Monoclinic Sc3Au2Al3Zn from first principles

Sc3Au2Al3Zn was built from Sc3Au2Ga4 (C2/m) by replacing Ga by Zn, then replacing 75% of the Zn by Al in an ordered pattern.

Method
The geometry is from r2SCAN (our DFT code, 500 eV cutoff) under symmetry constraints. Single-point runs followed with the hybrid HSE06 (our DFT code) and the hybrid HISS+SOC (our DFT code). Values from PBEsol (our DFT code) follow a separate relaxation.

Computing times, on virtual CPUs of a shared AMD EPYC server
Method | k-points | One run
r2SCAN (our DFT code) | 8×8×4 | 1.7 min on 1 CPU
r2SCAN (GPAW) | 8×8×4 | not given
PBEsol (our DFT code) | 8×8×4 | 63 s on 1 CPU
r2SCAN-L (VASP) | 8×8×4 | not given
r2SCAN+SOC (our DFT code) | 8×8×4 | 2 min on 2 CPUs
HSE06 (our DFT code) | 8×8×4 | 82 s on 6 CPUs
HISS+SOC (our DFT code) | 8×8×4 | 4.5 min on 16 CPUs
One run is the wall time to compute the 9-atom cell from scratch, at fixed geometry with those k-points, plus any analysis of its bands, orbitals and charges, which differs between methods.

HSE06 tends to make a metal's bands too wide and its moments too large, so a GGA is often nearer to measurement. HISS+SOC tends to make a metal's bands too wide and its moments too large, so a GGA is often nearer to measurement. HISS is a doubly range-separated hybrid on PBE, with exact exchange only at middle range. The density of states is a broadened average over interpolated bands, and can be 20% or more from the value at the Fermi level itself.

Structure
data_Sc3Au2Al3Zn
_symmetry_space_group_name_H-M 'Cm'
_symmetry_Int_Tables_number 8
_cell_length_a 9.876
_cell_length_b 4.406
_cell_length_c 8.471
_cell_angle_alpha 90
_cell_angle_beta 118.19
_cell_angle_gamma 90
loop_
_atom_site_label
_atom_site_fract_x
_atom_site_fract_y
_atom_site_fract_z
Sc1 0.0076 0 0.9986
Sc2 0.3389 0 0.3232
Sc3 0.6573 0 0.6816
Al1 0.0889 0 0.4211
Al2 0.9093 0 0.5808
Al3 0.3022 0 0.967
Zn1 0.7071 0 0.0356
Au1 0.3802 0 0.7188
Au2 0.6084 0 0.2733

Properties
Formation energy (eV/atom): r2SCAN gives −0.681, PBEsol gives −0.654
Volume per atom (Å³): r2SCAN gives 18.05, PBEsol gives 17.67
Density of states within 0.4 eV of E_F (states/eV per atom): r2SCAN gives 0.52, HSE06 gives 0.40, PBEsol gives 0.59, HISS+SOC gives 0.36

It has no band gap in r2SCAN, and the states at the Fermi level are mainly Sc d. It has none in HSE06 or HISS+SOC either.

Stability
At 0 K, the machine-learned potential MACE-MPA-0 finds no imaginary vibration in a supercell of 72 atoms.